Relaxed structures: Mn2PtPdNi2

Hydrostatic pressure was applied to Mn2PtPdNi2. The atoms and the lattice relaxed at each pressure.

Mn2PtPdNi2 (P4/mmm), spin-polarized, relaxed in LDA (our DFT code) (doubtful):
{"group": "P4/mmm", "cell": {"a": 2.74, "c": 9.873}, "sites": [["Mn", "2g", 0, 0, 0.3193], ["Ni", "2h", 0.5, 0.5, 0.1745], ["Pd", "1d", 0.5, 0.5, 0.5], ["Pt", "1a", 0, 0, 0]]}

Mn2PtPdNi2 (P4/mmm), at 2 GPa, spin-polarized, relaxed in PBEsol (VASP) (doubtful):
{"group": "P4/mmm", "cell": {"a": 2.76, "c": 10.078}, "sites": [["Mn", "2g", 0, 0, 0.3203], ["Ni", "2h", 0.5, 0.5, 0.1718], ["Pd", "1d", 0.5, 0.5, 0.5], ["Pt", "1a", 0, 0, 0]]}

Mn2PtPdNi2 (P4/mmm), at 2 GPa, spin-polarized, relaxed in LDA (our DFT code) (doubtful):
{"group": "P4/mmm", "cell": {"a": 2.734, "c": 9.813}, "sites": [["Mn", "2g", 0, 0, 0.3192], ["Ni", "2h", 0.5, 0.5, 0.175], ["Pd", "1d", 0.5, 0.5, 0.5], ["Pt", "1a", 0, 0, 0]]}

Mn2PtPdNi2 (P4/mmm), at 2 GPa, spin-polarized, relaxed in r2SCAN (our DFT code) (doubtful):
{"group": "P4/mmm", "cell": {"a": 2.782, "c": 10.305}, "sites": [["Mn", "2g", 0, 0, 0.32], ["Ni", "2h", 0.5, 0.5, 0.1681], ["Pd", "1d", 0.5, 0.5, 0.5], ["Pt", "1a", 0, 0, 0]]}

Mn2PtPdNi2 (P4/mmm), at 4 GPa, spin-polarized, relaxed in LDA (our DFT code) (doubtful):
{"group": "P4/mmm", "cell": {"a": 2.726, "c": 9.76}, "sites": [["Mn", "2g", 0, 0, 0.319], ["Ni", "2h", 0.5, 0.5, 0.1755], ["Pd", "1d", 0.5, 0.5, 0.5], ["Pt", "1a", 0, 0, 0]]}

Mn2PtPdNi2 (P4/mmm), at 6 GPa, spin-polarized, relaxed in PBEsol (VASP):
{"group": "P4/mmm", "cell": {"a": 2.746, "c": 9.971}, "sites": [["Mn", "2g", 0, 0, 0.3203], ["Ni", "2h", 0.5, 0.5, 0.1725], ["Pd", "1d", 0.5, 0.5, 0.5], ["Pt", "1a", 0, 0, 0]]}

Mn2PtPdNi2 (P4/mmm), at 6 GPa, spin-polarized, relaxed in LDA (our DFT code):
{"group": "P4/mmm", "cell": {"a": 2.717, "c": 9.715}, "sites": [["Mn", "2g", 0, 0, 0.3188], ["Ni", "2h", 0.5, 0.5, 0.176], ["Pd", "1d", 0.5, 0.5, 0.5], ["Pt", "1a", 0, 0, 0]]}

Mn2PtPdNi2 (P4/mmm), at 6 GPa, spin-polarized, relaxed in r2SCAN (our DFT code):
{"group": "P4/mmm", "cell": {"a": 2.762, "c": 10.226}, "sites": [["Mn", "2g", 0, 0, 0.3202], ["Ni", "2h", 0.5, 0.5, 0.1689], ["Pd", "1d", 0.5, 0.5, 0.5], ["Pt", "1a", 0, 0, 0]]}
